Crystal record: Pd5S (C2/m)

Pd5S was built from Pd5Se (C2/m) by replacing Se by S.

Our DFT code relaxed the cell in PBEsol, with our DFT code's soft PAW datasets, plane waves to 420 eV, Gaussian smearing of 0.1 eV. That geometry also served for mBEEF (VASP). A copy was also relaxed with the hybrid HSE06 (our DFT code) and r2SCAN (our DFT code).

Computing times, on virtual CPUs of a shared AMD EPYC server
Method | k-points | One run
PBEsol (our DFT code) | 10×10×8 | 1.8 min on 1 CPU
r2SCAN (our DFT code) | 10×10×8 | 56 s on 1 CPU
mBEEF (VASP) | 10×10×8 | not given
HSE06 (our DFT code) | 8×8×7 | 66 s on 6 CPUs
RPA@r2SCAN (VASP) | n/a | not given
PBEsol+DMFT (w2dynamics) | 10×10×10 | not given
One run is the wall time to compute the 6-atom cell from scratch, at fixed geometry with those k-points, plus any analysis of its bands, orbitals and charges, which differs between methods. The RPA's time for a cell covers about twenty starts of its program, on the primitive cell and several k-meshes, which count as one run. DMFT's k-points and times are for primitive cells, which can have fewer atoms, and one run covers its bands and all the iterations of its loop.

The formation energy's elemental references include the S8 molecule. HSE06 tends to make a metal's bands too wide and its moments too large, so a GGA is often nearer to measurement. mBEEF is a meta-GGA that was fitted to molecules, solids and adsorption together. The density of states is a broadened average over interpolated bands, and can be 20% or more from the value at the Fermi level itself.

The crystal is monoclinic (C2/m). Its primitive cell in POSCAR format:
Pd5S
1.0
4.4667 -2.121 0.0166
4.4666 2.1208 0.0166
-2.8327 0.0001 4.557
S Pd
1 5
Direct
0 0 0.5
0 0 0
0.2951 0.2951 0.6701
0.7049 0.7049 0.3299
0.3692 0.3692 0.2147
0.6308 0.6308 0.7853

At 0 K, PBEsol finds it unstable, with imaginary vibration at the zone centre (down to 118i cm⁻¹). The RPA's numerical error is about 5 meV per atom in a crystal with a clear gap and 15 in one without, or at times three times that, so it doesn't resolve smaller differences. In RPA@r2SCAN (VASP), at the PBEsol geometry and so with some strain energy, this crystal's formation energy from the elements is −0.071 eV/atom.

Property | Method and value
Formation energy (eV/atom) | PBEsol gives −0.088, HSE06 gives −0.159, r2SCAN gives −0.079
Volume per atom (Å³) | PBEsol gives 14.42, HSE06 gives 14.81, r2SCAN gives 14.88
Bulk modulus (GPa) | PBEsol gives 180, r2SCAN gives 157
Density of states at E_F (states/eV per atom) | PBEsol gives 0.82, HSE06 gives 0.43, r2SCAN gives 0.77, mBEEF gives 0.74
Shear modulus (GPa) | PBEsol gives 46, r2SCAN gives 37
Debye temperature from elasticity (K) | PBEsol gives 285, r2SCAN gives 256

It has no band gap in PBEsol, and the states at the Fermi level are mainly Pd d. It has none in HSE06 either. The hybrid HISS in our DFT code has no result, as its relaxation didn't settle in 14 steps. The machine-learned potential SevenNet-l3i5 has no result, as it relaxes the parent to another structure. Dynamical mean-field theory (PBEsol+DMFT in w2dynamics; U = 5.1 eV and J = 0.7 eV on Pd d; a static U of 3 eV on S p) describes the paramagnet at 600 K. Such results depend on U and J, and some true Mott insulators stay metals. The paramagnet is a Fermi liquid. It has a mass enhancement of 1.1 and no large unscreened d moment.